Relaxed structures: RuGe

In RuGe, one Ru atom in 16 was replaced by In or Os. All runs used one cell of 32 atoms, in which the atoms and the lattice relaxed.

In substituting for Ru in RuGe (P213), 1 in 16, relaxed in r2SCAN (VASP):
{"group": "R3", "cell": {"a": 13.767, "c": 8.532}, "sites": [["Ge", "3a", 0, 0, 0.6687], ["Ge", "9b", 0.0528, 0.6966, 0.4448], ["Ge", "9b", 0.063, 0.2103, 0.4525], ["Ge", "9b", 0.1398, 0.4465, 0.4448], ["Ge", "9b", 0.1443, 0.0242, 0.0971], ["Ge", "9b", 0.1659, 0.8289, 0.0013], ["In", "3a", 0, 0, 0.3479], ["Ru", "9b", 0.0003, 0.8738, 0.8761], ["Ru", "9b", 0.002, 0.5035, 0.3761], ["Ru", "9b", 0.0042, 0.3788, 0.8792], ["Ru", "9b", 0.0397, 0.8357, 0.2078], ["Ru", "9b", 0.1723, 0.7084, 0.2146]]}

In substituting for Ru in RuGe (P213), 1 in 16, relaxed in PBEsol (GPAW):
{"group": "R3", "cell": {"a": 13.691, "c": 8.479}, "sites": [["Ge", "3a", 0, 0, 0.6682], ["Ge", "9b", 0.0522, 0.6971, 0.445], ["Ge", "9b", 0.0618, 0.2095, 0.453], ["Ge", "9b", 0.1405, 0.4469, 0.4447], ["Ge", "9b", 0.1442, 0.0235, 0.097], ["Ge", "9b", 0.166, 0.8294, 0.0004], ["In", "3a", 0, 0, 0.3469], ["Ru", "9b", 0.0019, 0.8741, 0.8769], ["Ru", "9b", 0.0023, 0.5039, 0.3734], ["Ru", "9b", 0.0064, 0.3792, 0.8799], ["Ru", "9b", 0.0384, 0.8341, 0.2092], ["Ru", "9b", 0.1743, 0.71, 0.2154]]}

Os substituting for Ru in RuGe (P213), 1 in 16, relaxed in r2SCAN (VASP):
{"group": "R3", "cell": {"a": 13.75, "c": 8.412}, "sites": [["Ge", "3a", 0, 0, 0.1657], ["Ge", "9b", 0.0005, 0.5004, 0.164], ["Ge", "9b", 0.0544, 0.695, 0.9452], ["Ge", "9b", 0.0552, 0.1965, 0.9453], ["Ge", "9b", 0.1381, 0.0257, 0.6117], ["Ge", "9b", 0.1407, 0.4453, 0.9451], ["Os", "3a", 0, 0, 0.874], ["Ru", "9b", 0.0001, 0.4998, 0.8725], ["Ru", "9b", 0.0015, 0.8756, 0.3759], ["Ru", "9b", 0.002, 0.3761, 0.3759], ["Ru", "9b", 0.0403, 0.8317, 0.7093], ["Ru", "9b", 0.1674, 0.7088, 0.7086]]}

Os substituting for Ru in RuGe (P213), 1 in 16, relaxed in PBEsol (GPAW):
{"group": "R3", "cell": {"a": 13.673, "c": 8.366}, "sites": [["Ge", "3a", 0, 0, 0.1648], ["Ge", "9b", 0.0006, 0.5004, 0.1631], ["Ge", "9b", 0.0541, 0.6954, 0.9455], ["Ge", "9b", 0.0549, 0.197, 0.9458], ["Ge", "9b", 0.1379, 0.0251, 0.6118], ["Ge", "9b", 0.1414, 0.4457, 0.9453], ["Os", "3a", 0, 0, 0.8716], ["Ru", "9b", 0.0001, 0.4999, 0.8701], ["Ru", "9b", 0.0031, 0.8763, 0.3767], ["Ru", "9b", 0.0037, 0.3769, 0.3767], ["Ru", "9b", 0.0395, 0.8303, 0.7102], ["Ru", "9b", 0.1692, 0.7096, 0.7092]]}
